Relaxed structures: CaGe2O5

In CaGe2O5, one Ge atom in 8 (site 3 of 3) was replaced by Mn or Ag. All runs used one cell of 32 atoms, in which the atoms and the lattice relaxed.

Mn substituting for Ge (site 3 of 3) in CaGe2O5 (P-1), 1 in 8, spin-polarized, relaxed in HSE06:
32
Lattice="3.7591 5.3109 -0.009 2.9935 -3.0163 -6.2642 -4.0323 2.3813 -6.3648" pbc="T T T"
O 2.883 3.756 -11.08
O 1.295 1.832 -10.041
O 0.37 4.373 -10.017
Ge 2.05 3.477 -9.475
O 3.714 2.634 -8.935
O -0.954 -0.174 -8.847
Mn -1.415 1.278 -8.002
Ge 3.93 1.218 -7.938
O 1.181 3.231 -7.883
Ca -0.672 4.591 -7.791
Ca 0.934 -0.8 -7.675
O 0.833 6.343 -7.138
O 2.45 0.916 -7.048
O -0.2 1.141 -6.702
O 5.176 1.233 -6.686
Ge 2.999 -2.988 -6.266
Ge 1.37 2.317 -6.317
O -2.445 3.472 -5.958
O 2.964 3.376 -5.916
O 0.284 3.744 -5.608
O 1.925 -1.595 -5.497
Ca 1.791 5.481 -4.979
Ca 3.403 0.133 -4.878
O 1.503 1.405 -4.759
Ge -1.199 3.464 -4.713
Ge 4.186 3.422 -4.64
O -1.009 2.038 -3.725
O 3.663 4.809 -3.722
Ge 0.653 1.183 -3.155
O 2.257 0.329 -2.593
O 1.417 2.857 -2.62
O -0.18 0.963 -1.55

Mn substituting for Ge (site 3 of 3) in CaGe2O5 (P-1), 1 in 8, spin-polarized, relaxed in PBEsol:
32
Lattice="3.7269 5.2946 -0.0027 2.9802 -3.0231 -6.2537 -4.0494 2.4029 -6.3787" pbc="T T T"
O 2.854 3.739 -11.081
O 1.217 1.83 -10.017
O 0.303 4.365 -10.002
Ge 2.005 3.475 -9.472
O -0.945 -0.159 -8.863
O 3.687 2.635 -8.945
Mn -1.433 1.293 -8.023
Ge 3.899 1.208 -7.943
O 1.124 3.256 -7.873
Ca -0.728 4.587 -7.772
Ca 0.886 -0.803 -7.645
O 0.771 6.341 -7.16
O 2.402 0.891 -7.061
O -0.236 1.139 -6.679
O 5.117 1.199 -6.637
Ge 2.984 -2.993 -6.256
Ge 1.336 2.311 -6.318
O -2.447 3.509 -6.004
O 2.948 3.379 -5.944
O 0.276 3.767 -5.593
O 1.93 -1.581 -5.468
Ca 1.773 5.489 -5.013
Ca 3.404 0.132 -4.897
O 1.502 1.378 -4.761
Ge -1.226 3.474 -4.711
Ge 4.141 3.406 -4.615
O -1.044 2.036 -3.718
O 3.579 4.791 -3.695
Ge 0.629 1.184 -3.156
O 2.248 0.313 -2.594
O 1.434 2.852 -2.638
O -0.213 0.986 -1.543

Mn substituting for Ge (site 3 of 3) in CaGe2O5 (P-1), 1 in 8, spin-polarized, relaxed in r2SCAN:
32
Lattice="3.7324 5.301 -0.0007 2.9723 -3.0205 -6.2508 -4.0458 2.3967 -6.3772" pbc="T T T"
O 2.832 3.746 -11.078
O 1.233 1.831 -10.019
O 0.314 4.373 -10.007
Ge 2.002 3.479 -9.467
O -0.971 -0.165 -8.865
O 3.673 2.634 -8.934
Mn -1.425 1.3 -8.015
Ge 3.893 1.214 -7.939
O 1.133 3.239 -7.872
Ca -0.721 4.594 -7.775
Ca 0.891 -0.807 -7.651
O 2.406 0.908 -7.056
O 0.787 6.338 -7.149
O -0.236 1.141 -6.673
O 5.122 1.219 -6.658
Ge 2.98 -2.992 -6.254
Ge 1.337 2.316 -6.312
O -2.445 3.484 -5.983
O 2.942 3.373 -5.92
O 0.268 3.754 -5.589
O 1.917 -1.593 -5.471
Ca 1.77 5.486 -4.995
Ca 3.392 0.135 -4.888
O 1.483 1.393 -4.761
Ge -1.222 3.469 -4.705
Ge 4.145 3.413 -4.613
O -1.033 2.041 -3.715
O 3.608 4.797 -3.695
Ge 0.636 1.186 -3.155
O 2.246 0.333 -2.603
O 1.414 2.86 -2.636
O -0.188 0.976 -1.542

Ag substituting for Ge (site 3 of 3) in CaGe2O5 (P-1), 1 in 8, spin-polarized, relaxed in HSE06:
32
Lattice="3.6587 5.331 0.0337 2.9112 -3.0804 -6.3753 -4.068 2.4309 -6.5388" pbc="T T T"
O 2.699 3.812 -11.241
O 1.095 1.782 -10.317
Ge 1.805 3.358 -9.706
O 3.463 2.547 -9.082
O 2.507 4.955 -9.075
O 0.767 2.971 -8.077
Ca -0.688 4.863 -8.095
Ge 3.773 1.172 -8.048
Ag -1.151 1.857 -7.953
Ca 0.811 -0.865 -7.826
O 0.761 6.452 -7.213
O 2.311 0.878 -7.131
O 5.037 1.179 -6.79
O -0.192 1.052 -6.507
Ge 1.266 2.281 -6.348
O 2.84 3.358 -6.104
O -2.501 3.534 -6.112
O 1.846 -1.668 -5.66
O 0.221 3.78 -5.721
Ca 1.677 5.538 -5.075
Ca 3.255 0.073 -4.975
Ge -1.267 3.466 -4.852
O 1.496 1.516 -4.762
Ge 4.019 3.384 -4.737
O 4.252 1.943 -3.75
O -1.068 2.085 -3.791
O 3.495 4.772 -3.814
Ge 0.613 1.184 -3.204
O 2.213 0.384 -2.875
O 1.342 2.871 -2.592
O -0.225 0.927 -1.617
Ge 0.037 0.024 -0.028

Ag substituting for Ge (site 3 of 3) in CaGe2O5 (P-1), 1 in 8, spin-polarized, relaxed in PBEsol:
32
Lattice="3.666 5.3349 0.0163 2.9071 -3.055 -6.4153 -4.0326 2.4242 -6.5728" pbc="T T T"
O 2.775 3.912 -11.318
O 1.136 1.856 -10.415
Ge 1.884 3.434 -9.802
O 3.55 2.53 -9.216
O 2.262 4.79 -8.699
Ca -0.447 4.907 -8.151
Ge 3.821 1.162 -8.137
O 0.701 2.873 -8.14
Ag -1.124 1.847 -8.011
Ca 0.747 -0.837 -7.881
O 2.334 0.872 -7.217
O 0.791 6.509 -7.224
O 5.053 1.2 -6.83
O -0.186 1.083 -6.498
Ge 2.933 -2.99 -6.435
Ge 1.297 2.301 -6.42
O 2.86 3.37 -6.178
O -2.463 3.596 -6.172
O 0.284 3.827 -5.773
O 1.833 -1.59 -5.71
Ca 3.316 0.108 -5.091
Ca 1.693 5.588 -5.132
Ge -1.217 3.499 -4.906
O 1.511 1.498 -4.812
Ge 4.02 3.417 -4.786
O 4.225 1.952 -3.82
O -1.044 2.124 -3.803
O 3.447 4.792 -3.845
Ge 0.608 1.18 -3.225
O 2.171 0.208 -3.017
O 1.464 2.792 -2.592
O -0.248 0.958 -1.633

Ag substituting for Ge (site 3 of 3) in CaGe2O5 (P-1), 1 in 8, spin-polarized, relaxed in r2SCAN:
32
Lattice="3.65 5.3029 0.0138 2.9243 -3.0543 -6.3476 -4.0785 2.4563 -6.5289" pbc="T T T"
O 2.701 3.84 -11.227
O 1.102 1.836 -10.295
Ge 1.807 3.423 -9.656
O 3.479 2.579 -9.069
O 2.552 5.011 -9.115
O 0.788 3.002 -8.057
Ge 3.778 1.193 -8.044
Ag -1.168 1.804 -7.974
Ca -0.756 4.807 -8.046
Ca 0.799 -0.831 -7.809
O 0.701 6.419 -7.209
O 2.312 0.887 -7.134
O 5.023 1.186 -6.757
O -0.188 1.039 -6.489
Ge 1.268 2.29 -6.348
O 2.841 3.363 -6.086
O -2.493 3.553 -6.133
O 0.215 3.781 -5.708
O 1.862 -1.634 -5.622
Ca 1.665 5.523 -5.082
Ca 3.289 0.091 -4.979
O 1.487 1.492 -4.772
Ge -1.279 3.48 -4.838
Ge 4.025 3.388 -4.717
O -1.081 2.09 -3.785
O 3.474 4.774 -3.8
O 4.25 1.949 -3.723
Ge 0.598 1.182 -3.207
O 2.219 0.401 -2.872
O 1.342 2.875 -2.631
O -0.229 0.948 -1.608
Ge 0.03 0.032 -0.037
